Crystal record: NaCsSeO4 (I-4)

NaCsSeO4 was modelled from NaLiSeO4 (I-4) by replacing Li by Cs.

How was it computed?
The geometry is from HSE06 (VASP, 520 eV cutoff) under symmetry constraints. Single-point runs followed with r2SCAN+D3(BJ) (GPAW). Values from r2SCAN (VASP) and the machine-learned potential SevenNet-0 follow a separate relaxation.

Computing times, on virtual CPUs of a shared AMD EPYC server
Method | k-points | One run
HSE06 (VASP) | 4×4×4 | not given
r2SCAN (VASP) | 6×6×6 | not given
r2SCAN+D3(BJ) (GPAW) | 6×6×6 | 8.1 min on 2 CPUs
MS-B86bl (VASP) | 6×6×6 | not given
DSH (VASP) | 4×4×4 | not given
HSE06+BSE (VASP) | 6×6×6 | not given
SevenNet-0 | n/a | under 1 s on 1 CPU
One run is the wall time to compute the 7-atom cell from scratch, at fixed geometry with those k-points, plus any analysis of its bands, orbitals and charges, which differs between methods. One run of DSH (VASP) leaves out the run for its permittivity. Semilocal runs correct the energies, forces and stresses of HSE06 (VASP) for a coarse k-mesh, and a single run's time leaves them out. The time of a method with +BSE in its name includes its semilocal bands and screening, but not the run whose gap it borrows.

Where are the atoms?
The crystal is tetragonal (I-4). Its primitive cell in extended XYZ format, in Å:
7
Lattice="-3.0947 3.0947 4.3127 3.0947 -3.0947 4.3127 3.0947 3.0947 -4.3127" pbc="T T T"
Cs 0 0 4.313
O 2.571 -1.244 3.092
O 1.851 0.523 1.221
O 3.618 1.244 3.092
O 4.338 -0.523 1.221
Na 0 0 0
Se 3.095 0 2.156

Cs has 4 O at 3.11 Å; Na has 4 O at 2.28 Å; Se has 4 O at 1.64 Å.

What is known of its stability?
At 0 K, PBEsol in the program VASP finds it unstable, with imaginary vibration at the zone centre (down to 26i cm⁻¹).

What does the calculation predict?
Band gap (eV): HSE06 gives 5.79, r2SCAN gives 4.61, r2SCAN+D3(BJ) gives 4.70
Formation energy (eV/atom): HSE06 gives −1.421, r2SCAN gives −1.504, SevenNet-0 gives −1.392
Volume per atom (Å³): HSE06 gives 23.60, r2SCAN gives 23.29, SevenNet-0 gives 24.22
Harmonic-mean electron mass (m_e): r2SCAN gives 0.605
Highest TO phonon at Γ (cm⁻¹): SevenNet-0 gives 816

In HSE06 the gap is direct; the valence edge is mainly O p. The hybrid DSH in the program VASP disagrees on the band gap, giving 9.27 eV. Excitons were added by the Bethe-Salpeter equation (HSE06+BSE, in VASP), on PBEsol bands moved rigidly to the gap of HSE06. In tests, such excitons' binding energies lay up to 35% above those of published calculations. The ions are held still. In a polar crystal their screening weakens the real binding, at times severalfold if it is well under 1 eV. The equation's k-mesh and limited bands can put its refractive index 5% off, or 10% near the absorption edge. HSE06's gap is often 1 to 3 eV too narrow in a wide-gap crystal, and about 1 eV in a thin film, which puts the excitons too low by as much, and an index up to 15% too high. In HSE06+BSE, the lowest direct exciton's binding energy is 2.75 eV, the lowest bright exciton's energy is 4.65 eV and the mean refractive index at 589 nm is 1.57. The binding energy counts from the smallest direct gap, and that exciton is dark or weak.